Crystal record: NiSn3O2F10 (C2/m)

The starting structure is that of Sn2OF5 (C2/m), with the Sn on one of its sites replaced by Ni.

VASP relaxed the atoms and the lattice in PBE+U, with PBE PAW potentials (O, F, Ni_pv, Sn_d), a 520 eV cutoff, Gaussian smearing of 0.05 eV, U = 6.2 eV on Ni d and 5×5×3 k-points along the computed cell's own vectors. r2SCAN was run once at that geometry, with no U, from the same starting spins. The spins are collinear and spin–orbit coupling is left out, so no moment has an orbital part. An atom's moment is the part within a sphere round it, so the atoms' moments needn't add up to the cell's. In a test, such moments on V to Ni lay typically 0.2 to 0.4 μB from measured ordered moments.

Computing times, on virtual CPUs of a shared server
Method | k-points | Work | Runs | Total CPU time
PBE+U (VASP) | 5×5×3 | 1 cell of 16 atoms, relaxed | 2 | 82 min
r2SCAN (VASP) | 5×5×3 | 1 cell of 16 atoms, fixed geometry | 1 | 66 min
A total includes any relaxation, mostly from another method's geometry, and further runs for band edges, spin states, other properties or references, whose cells and meshes can differ.

The PBE+U formation energy is against the pure elements, each relaxed by the same method but with no U on Ni. It includes the fitted corrections of Wang et al. (2021) that the Materials Project uses: −0.687 eV for each O, −0.462 eV for each F and −2.541 eV for each Ni. In a test on known compounds, such values lay typically 0.05 eV per atom from measured enthalpies, and over 0.18 in one case of ten. It doesn't show whether the crystal is stable against other compounds.

The crystal is monoclinic, C2/m (No. 12), with a = 9.391 Å, b = 6.527 Å, c = 8.505 Å, β = 123.4°. These and the sites are of the conventional cell, and the computed one has 16 atoms.

Element | Site | Position | Spin moment in PBE+U (μB) | Spin moment in r2SCAN (μB)
O | 4h | 0, 0.3090, 1/2 | 0.00 | 0.00
F | 4i | 0.3847, 0, 0.1342 | 0.01 | 0.02
F | 4i | 0.2241, 0, 0.4957 | 0.00 | 0.00
F | 4i | 0.1233, 0, 0.7739 | 0.00 | 0.00
F | 8j | 0.1397, 0.2292, 0.1733 | 0.01 | 0.02
Ni | 2b | 0, 1/2, 0 | 1.87 | 1.81
Sn | 2c | 0, 0, 1/2 | 0.00 | 0.00
Sn | 4i | 0.3034, 0, 0.3088 | 0.01 | 0.02

Net spin moment of the 16-atom cell: PBE+U gives 2.00 μB, r2SCAN gives 2.00 μB
Formation energy: PBE+U gives −2.521 eV/atom
Volume: PBE+U gives 13.60 Å³ per atom

In PBE+U the state given has parallel spins, and a gap at the computed k-points. Its spins started with sizes of 3 μB on Ni. The crystal was relaxed from a start with parallel spins. No other order was tried, so the true one is left open. The relaxation kept the symmetry of the atoms and their starting spins. Any distortions of under 0.02 Å were then averaged out.